Relaxed structures: NaCl

In NaCl, a fraction x of the Cl atoms was replaced by F. Every composition used one cell of 8 atoms with 4 of these sites, and the atoms and the lattice relaxed.

Na4Cl3F (Pm-3m), unstable to distortion according to a learned potential, relaxed in PBEsol (Quantum ESPRESSO):
{"group": "Pm-3m", "cell": {"a": 5.446}, "sites": [["Cl", "3d", 0, 0, 0.5], ["F", "1b", 0.5, 0.5, 0.5], ["Na", "1a", 0, 0, 0], ["Na", "3c", 0, 0.5, 0.5]]}

Na2ClF (P4/mmm), relaxed in PBEsol (Quantum ESPRESSO):
{"group": "P4/mmm", "cell": {"a": 3.718, "c": 5.224}, "sites": [["Cl", "1c", 0.5, 0.5, 0], ["F", "1b", 0, 0, 0.5], ["Na", "1a", 0, 0, 0], ["Na", "1d", 0.5, 0.5, 0.5]]}

Na4ClF3 (Pm-3m), unstable to distortion according to a learned potential, relaxed in PBEsol (Quantum ESPRESSO):
{"group": "Pm-3m", "cell": {"a": 4.991}, "sites": [["Cl", "1a", 0, 0, 0], ["F", "3c", 0, 0.5, 0.5], ["Na", "1b", 0.5, 0.5, 0.5], ["Na", "3d", 0, 0, 0.5]]}
